Relaxed structures: Y3AuAl3Si2

One point defect at a time was put into Y3AuAl3Si2: Si vacancy; Si interstitial. The perfect cell has 27 atoms. Its lattice was held, and the atoms relaxed.

Y3AuAl3Si2 (P31m), relaxed in r2SCAN:
{"group": "P31m", "cell": {"a": 6.95, "c": 4.25}, "sites": [["Al", "3c", 0, 0.7589, 0.5], ["Au", "1a", 0, 0, 0.0002], ["Si", "2b", "1/3", "2/3", 0.5], ["Y", "3c", 0, 0.4179, 0.9999]]}

Y3AuAl3Si2 (P31m), relaxed in PBEsol:
{"group": "P31m", "cell": {"a": 6.9, "c": 4.212}, "sites": [["Al", "3c", 0, 0.7571, 0.5001], ["Au", "1a", 0, 0, 0.0003], ["Si", "2b", "1/3", "2/3", 0.5], ["Y", "3c", 0, 0.4186, 0.9998]]}

A neutral Si vacancy in Y3AuAl3Si2 (P31m), 27-atom cell, relaxed in r2SCAN:
{"group": "R3", "cell": {"a": 12.038, "c": 12.751}, "sites": [["Al", "9b", 0.1583, 0.4077, 0.8342], ["Al", "9b", 0.1594, 0.4145, 0.5011], ["Al", "9b", 0.1628, 0.4164, 0.1653], ["Au", "9b", 0.0005, 0.3324, 0.667], ["Si", "3a", 0, 0, 0.4944], ["Si", "3a", 0, 0, 0.8374], ["Si", "9b", 0.0035, 0.6689, 0.5], ["Y", "9b", 0.0517, 0.86, 0.0061], ["Y", "9b", 0.0525, 0.8616, 0.6662], ["Y", "9b", 0.0545, 0.8603, 0.3273]]}

A neutral Si vacancy in Y3AuAl3Si2 (P31m), 27-atom cell, relaxed in PBEsol:
{"group": "R3", "cell": {"a": 11.952, "c": 12.635}, "sites": [["Al", "9b", 0.1601, 0.4099, 0.8341], ["Al", "9b", 0.1605, 0.4153, 0.501], ["Al", "9b", 0.1639, 0.4164, 0.1654], ["Au", "9b", 0.0004, 0.3326, 0.6669], ["Si", "3a", 0, 0, 0.4948], ["Si", "3a", 0, 0, 0.8371], ["Si", "9b", 0.0037, 0.6689, 0.5], ["Y", "9b", 0.0513, 0.86, 0.0059], ["Y", "9b", 0.0523, 0.8614, 0.6663], ["Y", "9b", 0.054, 0.8602, 0.3274]]}

A neutral Si interstitial in Y3AuAl3Si2 (P31m), 27-atom cell, relaxed in r2SCAN:
28
Lattice="6.9504 0 4.2504 -3.4752 6.0192 4.2504 -3.4752 -6.0192 4.2504" pbc="T T T"
Al -0.784 1.449 2.125
Al -0.77 -1.457 2.16
Al 1.692 -0.027 2.179
Y 1.63 2.638 4.022
Y 1.672 -2.6 4.083
Y -3.019 0.063 4.075
Au 0.01 0.111 4.222
Y -2.033 3.522 4.274
Y -1.803 -3.368 4.444
Y 4.202 -0.135 4.384
Si 0.174 -2.303 6.256
Al -1.53 -0.836 6.312
Al 1.682 -0.095 6.288
Al -0.684 1.577 6.272
Si 3.503 2.032 6.295
Si 0.172 4.011 6.316
Si 3.591 -2.098 6.398
Si -3.65 -1.97 6.379
Si -3.397 1.991 6.369
Si 0.239 -4.499 6.5
Y 1.574 -2.599 8.534
Y -3.003 -0.01 8.512
Au -6.802 0.086 8.483
Au -0.019 0.063 8.463
Y 1.551 2.489 8.48
Al -0.75 -1.489 10.559
Al 1.684 0.026 10.575
Al -0.692 1.439 10.639

A neutral Si interstitial in Y3AuAl3Si2 (P31m), 27-atom cell, relaxed in PBEsol:
28
Lattice="6.9004 0 4.2117 -3.4502 5.9759 4.2117 -3.4502 -5.9759 4.2117" pbc="T T T"
Al -0.761 -1.472 2.127
Al -0.788 1.437 2.12
Al 1.693 -0.043 2.178
Y -3.014 0.057 4.029
Y 1.617 2.632 3.992
Y 1.667 -2.614 4.061
Au -3.292 -5.876 4.202
Au 0.002 0.061 4.187
Y -2.029 3.493 4.237
Y 4.178 -0.137 4.324
Y -1.782 -3.321 4.41
Si 0.176 -2.222 6.217
Al 1.705 -0.062 6.213
Al -0.653 1.587 6.2
Si 3.479 2.011 6.229
Si 3.565 -2.081 6.333
Si -3.639 -1.979 6.337
Al -1.571 -0.797 6.258
Si -3.365 1.956 6.31
Si 0.165 3.993 6.262
Si 0.234 -4.43 6.439
Au -0.02 0.027 8.363
Y 1.539 2.464 8.397
Y 1.582 -2.602 8.455
Y -3.009 -0.009 8.456
Al -0.746 -1.479 10.468
Al 1.686 0.026 10.471
Al -0.69 1.429 10.529
